Crystal record: Ca5Pt4 (C2/m)

The starting structure is a calculated one from the Alexandria database (agm005537145).

Structure relaxed by r2SCAN in the program VASP. Relaxed separately: PBEsol (VASP) and the machine-learned potential SevenNet-0.

Computing times, on virtual CPUs of a shared Intel Xeon server
Method | k-points | One run
r2SCAN (VASP) | 8×8×3 | not given
r2SCAN (GPAW) | 8×8×3 | 7.8 min on 8 CPUs
PBEsol (VASP) | 8×8×3 | not given
r2SCAN-L (VASP) | 8×8×3 | not given
SevenNet-0 | n/a | under 1 s on 1 CPU
One run is the wall time to compute the 9-atom cell from scratch, at fixed geometry with those k-points, plus any analysis of its bands, orbitals and charges, which differs between methods.

The density of states is a broadened average over interpolated bands, and can be 20% or more from the value at the Fermi level itself. The k-mesh alone can make changes of about 3% in the density of states, so its trend here is hardly resolved. A review of the runs doubts the density of states, as the k-mesh, or the interpolation on it, may be too coarse.

The crystal is monoclinic (C2/m). Its primitive cell in extended XYZ format, in Å:
9
Lattice="-2.1586 -5.2984 -0.0137 2.1586 -5.2984 -0.0137 0 3.845 9.4532" pbc="T T T"
Ca 0 0 0
Ca 0 0.393 3.75
Ca 0 -7.145 5.676
Ca 0 0.548 7.782
Ca 0 -7.3 1.644
Pt 0 -2.633 3.602
Pt 0 -4.119 5.824
Pt 0 -4.129 1.413
Pt 0 -2.623 8.013

Formation energy (eV/atom): r2SCAN gives −0.912, PBEsol gives −0.783, SevenNet-0 gives −0.866
Volume per atom (Å³): r2SCAN gives 24.00, PBEsol gives 23.33, SevenNet-0 gives 24.36
Bulk modulus (GPa): SevenNet-0 gives 58
Density of states at E_F (states/eV per atom): r2SCAN gives 0.26, PBEsol gives 0.29

It has no band gap in r2SCAN, and the states at the Fermi level are mainly Pt d and Pt p. With 10×10×4 k-points in place of 8×8×3, r2SCAN gives a density of states at E_F of 0.31 states/eV per atom.

At 0 K, SevenNet-0 finds no imaginary vibration in a supercell of 36 atoms.